Relaxed structures: TiPN3

In TiPN3, a fraction x of the Ti atoms was replaced by Sn. Every composition used one cell of 10 atoms with 2 of these sites, and the atoms and the lattice relaxed.

SnPN3 (Amm2), relaxed in PBE:
{"group": "Amm2", "cell": {"a": 3.028, "b": 5.506, "c": 8.463}, "sites": [["N", "2a", 0, 0, 0.8213], ["N", "4e", 0.5, 0.2496, 0.0273], ["P", "2b", 0.5, 0, 0.9275], ["Sn", "2a", 0, 0, 0.5685]]}
